Relaxed structures: Sc6Zn5Si

In Sc6Zn5Si, a fraction x of the Zn atoms was replaced by Cd. Every composition used one cell of 12 atoms with 5 of these sites, and the atoms and the lattice relaxed.

Sc6Zn5Si (Cmmm), relaxed in PBEsol:
{"group": "Cmmm", "cell": {"a": 4.649, "b": 13.989, "c": 6.552}, "sites": [["Sc", "4k", 0, 0, 0.2552], ["Sc", "8n", 0, 0.3354, 0.2504], ["Si", "2c", 0, 0.5, 0.5], ["Zn", "2b", 0, 0.5, 0], ["Zn", "4i", 0, 0.1667, 0], ["Zn", "4j", 0, 0.1754, 0.5]]}

Sc6Zn5Si (Cmmm), relaxed in r2SCAN+D3(BJ):
{"group": "Cmmm", "cell": {"a": 4.657, "b": 14.022, "c": 6.564}, "sites": [["Sc", "4k", 0, 0, 0.2548], ["Sc", "8n", 0, 0.3351, 0.2498], ["Si", "2c", 0, 0.5, 0.5], ["Zn", "2b", 0, 0.5, 0], ["Zn", "4i", 0, 0.1666, 0], ["Zn", "4j", 0, 0.1759, 0.5]]}

Sc6Zn5Si (Cmmm), relaxed in HSE06:
{"group": "Cmmm", "cell": {"a": 4.71, "b": 14.194, "c": 6.654}, "sites": [["Sc", "4k", 0, 0, 0.2561], ["Sc", "8n", 0, 0.3354, 0.2503], ["Si", "2c", 0, 0.5, 0.5], ["Zn", "2b", 0, 0.5, 0], ["Zn", "4i", 0, 0.1668, 0], ["Zn", "4j", 0, 0.1767, 0.5]]}

Sc6Zn5Si (Cmmm), relaxed in HISS:
{"group": "Cmmm", "cell": {"a": 4.7, "b": 14.174, "c": 6.636}, "sites": [["Sc", "4k", 0, 0, 0.2559], ["Sc", "8n", 0, 0.3354, 0.2497], ["Si", "2c", 0, 0.5, 0.5], ["Zn", "2b", 0, 0.5, 0], ["Zn", "4i", 0, 0.1667, 0], ["Zn", "4j", 0, 0.1771, 0.5]]}

Sc6Zn4CdSi (Cmmm), relaxed in PBEsol:
{"group": "Cmmm", "cell": {"a": 4.669, "b": 14.092, "c": 6.675}, "sites": [["Cd", "2b", 0, 0.5, 0], ["Sc", "4k", 0, 0, 0.2658], ["Sc", "8n", 0, 0.3313, 0.2542], ["Si", "2c", 0, 0.5, 0.5], ["Zn", "4i", 0, 0.1644, 0], ["Zn", "4j", 0, 0.1741, 0.5]]}

Sc6Zn4CdSi (Cmmm), relaxed in r2SCAN+D3(BJ):
{"group": "Cmmm", "cell": {"a": 4.683, "b": 14.138, "c": 6.679}, "sites": [["Cd", "2b", 0, 0.5, 0], ["Sc", "4k", 0, 0, 0.2655], ["Sc", "8n", 0, 0.3311, 0.2534], ["Si", "2c", 0, 0.5, 0.5], ["Zn", "4i", 0, 0.164, 0], ["Zn", "4j", 0, 0.1744, 0.5]]}

Sc6Zn4CdSi (Cmmm), relaxed in HSE06:
{"group": "Cmmm", "cell": {"a": 4.729, "b": 14.315, "c": 6.767}, "sites": [["Cd", "2b", 0, 0.5, 0], ["Sc", "4k", 0, 0, 0.2666], ["Sc", "8n", 0, 0.3318, 0.2536], ["Si", "2c", 0, 0.5, 0.5], ["Zn", "4i", 0, 0.1649, 0], ["Zn", "4j", 0, 0.1756, 0.5]]}

Sc6Zn2Cd3Si (Amm2), relaxed in PBEsol:
{"group": "Amm2", "cell": {"a": 6.787, "b": 4.759, "c": 14.418}, "sites": [["Cd", "2a", 0, 0, 0.4995], ["Cd", "2a", 0, 0, 0.8337], ["Cd", "2b", 0.5, 0, 0.1752], ["Sc", "4c", 0.2493, 0, 0.6641], ["Sc", "4c", 0.2607, 0, 0.3374], ["Sc", "4c", 0.267, 0, 0.9993], ["Si", "2b", 0.5, 0, 0.5016], ["Zn", "2a", 0, 0, 0.1668], ["Zn", "2b", 0.5, 0, 0.8214]]}

Sc6Zn2Cd3Si (Amm2), relaxed in r2SCAN+D3(BJ):
{"group": "Amm2", "cell": {"a": 6.797, "b": 4.774, "c": 14.469}, "sites": [["Cd", "2a", 0, 0, 0.4996], ["Cd", "2a", 0, 0, 0.8339], ["Cd", "2b", 0.5, 0, 0.1754], ["Sc", "4c", 0.2488, 0, 0.6644], ["Sc", "4c", 0.26, 0, 0.3371], ["Sc", "4c", 0.2667, 0, 0.9994], ["Si", "2b", 0.5, 0, 0.5016], ["Zn", "2a", 0, 0, 0.1666], ["Zn", "2b", 0.5, 0, 0.8211]]}

Sc6Zn2Cd3Si (Amm2), relaxed in HSE06:
{"group": "Amm2", "cell": {"a": 6.878, "b": 4.82, "c": 14.623}, "sites": [["Cd", "2a", 0, 0, 0.4997], ["Cd", "2a", 0, 0, 0.8334], ["Cd", "2b", 0.5, 0, 0.1764], ["Sc", "4c", 0.2496, 0, 0.6638], ["Sc", "4c", 0.2597, 0, 0.3374], ["Sc", "4c", 0.268, 0, 0.9996], ["Si", "2b", 0.5, 0, 0.5011], ["Zn", "2a", 0, 0, 0.1671], ["Zn", "2b", 0.5, 0, 0.8209]]}

Sc6Zn2Cd3Si (Amm2), relaxed in HISS:
{"group": "Amm2", "cell": {"a": 6.853, "b": 4.817, "c": 14.621}, "sites": [["Cd", "2a", 0, 0, 0.4996], ["Cd", "2a", 0, 0, 0.8336], ["Cd", "2b", 0.5, 0, 0.1766], ["Sc", "4c", 0.2491, 0, 0.6639], ["Sc", "4c", 0.2591, 0, 0.3372], ["Sc", "4c", 0.2679, 0, 0.9996], ["Si", "2b", 0.5, 0, 0.501], ["Zn", "2a", 0, 0, 0.1669], ["Zn", "2b", 0.5, 0, 0.8206]]}

Sc6ZnCd4Si (Amm2), relaxed in PBEsol:
{"group": "Amm2", "cell": {"a": 6.786, "b": 4.828, "c": 14.598}, "sites": [["Cd", "2a", 0, 0, 0.4985], ["Cd", "2a", 0, 0, 0.8333], ["Cd", "2b", 0.5, 0, 0.1772], ["Cd", "2b", 0.5, 0, 0.8226], ["Sc", "4c", 0.2462, 0, 0.6603], ["Sc", "4c", 0.2517, 0, 0.3371], ["Sc", "4c", 0.2629, 0, 0.003], ["Si", "2b", 0.5, 0, 0.4998], ["Zn", "2a", 0, 0, 0.1679]]}

Sc6ZnCd4Si (Amm2), relaxed in r2SCAN+D3(BJ):
{"group": "Amm2", "cell": {"a": 6.806, "b": 4.84, "c": 14.647}, "sites": [["Cd", "2a", 0, 0, 0.4984], ["Cd", "2a", 0, 0, 0.8336], ["Cd", "2b", 0.5, 0, 0.1774], ["Cd", "2b", 0.5, 0, 0.8224], ["Sc", "4c", 0.2454, 0, 0.6606], ["Sc", "4c", 0.251, 0, 0.3366], ["Sc", "4c", 0.2626, 0, 0.0031], ["Si", "2b", 0.5, 0, 0.4998], ["Zn", "2a", 0, 0, 0.1677]]}

Sc6ZnCd4Si (Amm2), relaxed in HSE06:
{"group": "Amm2", "cell": {"a": 6.883, "b": 4.883, "c": 14.802}, "sites": [["Cd", "2a", 0, 0, 0.499], ["Cd", "2a", 0, 0, 0.8327], ["Cd", "2b", 0.5, 0, 0.1782], ["Cd", "2b", 0.5, 0, 0.8216], ["Sc", "4c", 0.2462, 0, 0.6604], ["Sc", "4c", 0.2515, 0, 0.3372], ["Sc", "4c", 0.2642, 0, 0.0027], ["Si", "2b", 0.5, 0, 0.5], ["Zn", "2a", 0, 0, 0.168]]}

Sc6Cd5Si (Cmmm), relaxed in PBEsol:
{"group": "Cmmm", "cell": {"a": 4.871, "b": 14.707, "c": 6.834}, "sites": [["Cd", "2b", 0, 0.5, 0], ["Cd", "4i", 0, 0.1698, 0], ["Cd", "4j", 0, 0.1791, 0.5], ["Sc", "4k", 0, 0, 0.2668], ["Sc", "8n", 0, 0.3419, 0.2563], ["Si", "2c", 0, 0.5, 0.5]]}

Sc6Cd5Si (Cmmm), relaxed in r2SCAN+D3(BJ):
{"group": "Cmmm", "cell": {"a": 4.885, "b": 14.759, "c": 6.859}, "sites": [["Cd", "2b", 0, 0.5, 0], ["Cd", "4i", 0, 0.1697, 0], ["Cd", "4j", 0, 0.1792, 0.5], ["Sc", "4k", 0, 0, 0.2666], ["Sc", "8n", 0, 0.3416, 0.2558], ["Si", "2c", 0, 0.5, 0.5]]}

Sc6Cd5Si (Cmmm), relaxed in HSE06:
{"group": "Cmmm", "cell": {"a": 4.927, "b": 14.896, "c": 6.938}, "sites": [["Cd", "2b", 0, 0.5, 0], ["Cd", "4i", 0, 0.1697, 0], ["Cd", "4j", 0, 0.1795, 0.5], ["Sc", "4k", 0, 0, 0.2679], ["Sc", "8n", 0, 0.3418, 0.2563], ["Si", "2c", 0, 0.5, 0.5]]}

Sc6Cd5Si (Cmmm), relaxed in HISS:
{"group": "Cmmm", "cell": {"a": 4.923, "b": 14.895, "c": 6.921}, "sites": [["Cd", "2b", 0, 0.5, 0], ["Cd", "4i", 0, 0.1698, 0], ["Cd", "4j", 0, 0.1797, 0.5], ["Sc", "4k", 0, 0, 0.2678], ["Sc", "8n", 0, 0.3417, 0.2557], ["Si", "2c", 0, 0.5, 0.5]]}
